Relaxed structures: BeF2

In BeF2, a fraction x of the Be atoms was replaced by Zn. Every composition used one cell of 9 atoms with 3 of these sites, and the atoms and the lattice relaxed.

Be2ZnF6 (C222), relaxed in PBEsol (Quantum ESPRESSO):
{"group": "C222", "cell": {"a": 5.019, "b": 9.41, "c": 5.735}, "sites": [["Be", "4k", 0.25, 0.25, 0.3429], ["F", "4h", 0, 0.2332, 0.5], ["F", "8l", 0.2231, 0.3843, 0.1883], ["Zn", "2b", 0, 0.5, 0]]}

BeZn2F6 (C222), unstable to distortion according to a learned potential, relaxed in PBEsol (Quantum ESPRESSO):
{"group": "C222", "cell": {"a": 5.79, "b": 9.334, "c": 6.166}, "sites": [["Be", "2c", 0, 0.5, 0.5], ["F", "4g", 0, 0.1911, 0], ["F", "8l", 0.1579, 0.4055, 0.6448], ["Zn", "4k", 0.25, 0.25, 0.823]]}

ZnF2 (P6222), unstable to distortion according to a learned potential, relaxed in r2SCAN (VASP):
{"group": "P6_222", "cell": {"a": 5.974, "c": 6.58}, "sites": [["F", "6j", 0.2105, 0.421, 0.5], ["Zn", "3c", 0, 0.5, "2/3"]]}

ZnF2 (P6222), unstable to distortion according to a learned potential, relaxed in PBEsol (Quantum ESPRESSO):
{"group": "P6_222", "cell": {"a": 5.947, "c": 6.567}, "sites": [["F", "6j", 0.2085, 0.417, 0.5], ["Zn", "3c", 0, 0.5, "2/3"]]}
